Relaxed structures: MoN

The amount of Sn in MoN was varied, by putting it in place of one Mo atom (site 2 of 2) in cells of 32 and 8 atoms. In each cell the atoms and the lattice relaxed.

Sn substituting for Mo (site 2 of 2) in MoN (P63/mmc), 6.25% Sn, relaxed in PBE (VASP):
{"group": "P-3m1", "cell": {"a": 5.738, "c": 11.621}, "sites": [["Mo", "1a", 0, 0, 0], ["Mo", "2c", 0, 0, 0.2444], ["Mo", "3e", 0, 0.5, 0], ["Mo", "3f", 0, 0.5, 0.5], ["Mo", "6i", 0.0022, 0.5011, 0.2445], ["N", "2d", "1/3", "2/3", 0.6312], ["N", "2d", "1/3", "2/3", 0.8719], ["N", "6i", 0.1668, 0.3337, 0.1261], ["N", "6i", 0.1732, 0.3464, 0.3568], ["Sn", "1b", 0, 0, 0.5]]}

Sn substituting for Mo (site 2 of 2) in MoN (P63/mmc), 25% Sn, relaxed in PBE (VASP):
8
Lattice="2.9117 -0.003 0.1681 -1.4585 2.5261 0 0.728 0.4203 12.6977" pbc="T T T"
Mo 2.805 0.166 0.177
N -0.192 1.804 1.513
Mo 1.184 2.599 2.991
N -0.341 1.718 4.092
Sn 2.439 1.639 6.525
N 2.309 1.564 8.791
Mo 0.784 0.684 9.892
N 2.16 1.478 11.37
